Crystal record: Ca3FeNiO6 (R-3c)

The starting structure is that of Ca3RhFeO6 (R-3c), with Rh replaced by Ni.

Method
VASP relaxed the atoms and the lattice in PBE+U, with PBE PAW potentials (O, Ca_pv, Fe_pv, Ni_pv), a 520 eV cutoff, Gaussian smearing of 0.05 eV, U = 5.3 eV on Fe d, U = 6.2 eV on Ni d and 4×4×4 k-points along the computed cell's own vectors. r2SCAN was run once at that geometry, with no U, from the same starting spins. The spins are collinear and spin–orbit coupling is left out, so no moment has an orbital part. An atom's moment is the part within a sphere round it, so the atoms' moments needn't add up to the cell's. In a test, such moments on V to Ni lay typically 0.2 to 0.4 μB from measured ordered moments. In a test, a search of spin orders like the one below ended with antiparallel spins for three in four known antiferromagnets, and with parallel ones for seven in eight ferromagnets.

Computing times, on virtual CPUs of a shared server
Method | k-points | Work | Runs | Total CPU time
PBE+U (VASP) | 4×4×4 | 1 cell of 22 atoms, relaxed | 12 | 8.7 h
r2SCAN (VASP) | 4×4×4 | 1 cell of 22 atoms, fixed geometry | 1 | 27 min
A total includes any relaxation, mostly from another method's geometry, and further runs for band edges, spin states, other properties or references, whose cells and meshes can differ.

A machine-learned potential finds that the relaxed structure, once disturbed, distorts and gains about 7 meV per atom or more. In a metal, r2SCAN tends to overstate moments. The PBE+U formation energy is against the pure elements, each relaxed by the same method but with no U on Fe or Ni. It includes the fitted corrections of Wang et al. (2021) that the Materials Project uses: −0.687 eV for each O, −2.256 eV for each Fe and −2.541 eV for each Ni. In a test on known compounds, such values lay typically 0.05 eV per atom from measured enthalpies, and over 0.18 in one case of ten. It doesn't show whether the crystal is stable against other compounds.

Structure
The crystal is trigonal (R-3c). Its 22-atom cell in JSON:
{"lattice_angstrom": [[4.603, 2.6575, 3.525], [-4.603, 2.6575, 3.525], [0.0, -5.3151, 3.525]], "species": ["O", "O", "O", "O", "O", "O", "O", "O", "O", "O", "O", "O", "Ca", "Ca", "Ca", "Ca", "Ca", "Ca", "Fe", "Fe", "Ni", "Ni"], "fractional": [[0.2971, 0.9637, 0.0929], [0.0929, 0.2971, 0.9637], [0.9637, 0.0929, 0.2971], [0.4071, 0.5363, 0.2029], [0.5363, 0.2029, 0.4071], [0.2029, 0.4071, 0.5363], [0.7029, 0.0363, 0.9071], [0.9071, 0.7029, 0.0363], [0.0363, 0.9071, 0.7029], [0.5929, 0.4637, 0.7971], [0.4637, 0.7971, 0.5929], [0.7971, 0.5929, 0.4637], [0.621, 0.879, 0.25], [0.25, 0.621, 0.879], [0.879, 0.25, 0.621], [0.379, 0.121, 0.75], [0.75, 0.379, 0.121], [0.121, 0.75, 0.379], [0.25, 0.25, 0.25], [0.75, 0.75, 0.75], [0.0, 0.0, 0.0], [0.5, 0.5, 0.5]]}

Spin moments in μB, in the same order of atoms:
PBE+U: 0.15 0.15 0.15 0.15 0.15 0.15 0.15 0.15 0.15 0.15 0.15 0.15 0.01 0.01 0.01 0.01 0.01 0.01 4.23 4.23 −1.38 −1.38
r2SCAN: 0.12 0.12 0.12 0.12 0.12 0.12 0.12 0.12 0.12 0.12 0.12 0.12 0.00 0.00 0.00 0.00 0.00 0.00 4.04 4.04 −0.95 −0.95

Results
Property | Method and value
Net spin moment of the 22-atom cell | PBE+U gives 8.00 μB, r2SCAN gives 8.00 μB
Formation energy | PBE+U gives −2.422 eV/atom
Volume | PBE+U gives 11.76 Å³ per atom

In PBE+U the state given has antiparallel spins that don't cancel, and no gap or one of under 0.1 eV. Its spins started with sizes of 5 μB on Fe and 1 μB on Ni. The crystal was first relaxed from a start with parallel spins, and two other patterns of signs were then tried at that geometry. The lower lay 15 meV per atom of Fe or Ni below the first state, so it was relaxed in its turn and is the one given. The first had parallel spins, with a net moment of 12.00 μB for this cell. An order that wasn't tried may lie lower. The relaxation kept the symmetry of the atoms and their starting spins. Any distortions of under 0.02 Å were then averaged out.